Relaxed structures: SnGeN2

Hydrostatic pressure was applied to SnGeN2. The atoms and the lattice relaxed at each pressure.

SnGeN2 (I-42d), unstable to distortion according to a learned potential, relaxed in PBE (GPAW):
{"group": "I-42d", "cell": {"a": 5.581, "c": 7.619}, "sites": [["Ge", "4a", 0, 0, 0], ["N", "8d", 0.1547, 0.75, 0.125], ["Sn", "4b", 0, 0, 0.5]]}

SnGeN2 (I-42d), unstable to distortion according to a learned potential, relaxed in optB88-vdW (CP2K):
{"group": "I-42d", "cell": {"a": 5.642, "c": 7.629}, "sites": [["Ge", "4a", 0, 0, 0], ["N", "8d", 0.1495, 0.75, 0.125], ["Sn", "4b", 0, 0, 0.5]]}

SnGeN2 (I-42d), at 3 GPa, relaxed in PBE (GPAW):
{"group": "I-42d", "cell": {"a": 5.583, "c": 7.381}, "sites": [["Ge", "4a", 0, 0, 0], ["N", "8d", 0.1566, 0.75, 0.125], ["Sn", "4b", 0, 0, 0.5]]}

SnGeN2 (I-42d), at 6 GPa, relaxed in PBE (GPAW):
{"group": "I-42d", "cell": {"a": 5.58, "c": 7.184}, "sites": [["Ge", "4a", 0, 0, 0], ["N", "8d", 0.1586, 0.75, 0.125], ["Sn", "4b", 0, 0, 0.5]]}

SnGeN2 (I-42d), at 9 GPa, relaxed in PBE (GPAW):
{"group": "I-42d", "cell": {"a": 5.574, "c": 7.018}, "sites": [["Ge", "4a", 0, 0, 0], ["N", "8d", 0.1605, 0.75, 0.125], ["Sn", "4b", 0, 0, 0.5]]}

SnGeN2 (I-42d), at 9 GPa, relaxed in r2SCAN (VASP):
{"group": "I-42d", "cell": {"a": 5.532, "c": 7.024}, "sites": [["Ge", "4a", 0, 0, 0], ["N", "8d", 0.1594, 0.75, 0.125], ["Sn", "4b", 0, 0, 0.5]]}

SnGeN2 (I-42d), at 9 GPa, relaxed in optB88-vdW (CP2K):
{"group": "I-42d", "cell": {"a": 5.603, "c": 7.121}, "sites": [["Ge", "4a", 0, 0, 0], ["N", "8d", 0.1542, 0.75, 0.125], ["Sn", "4b", 0, 0, 0.5]]}
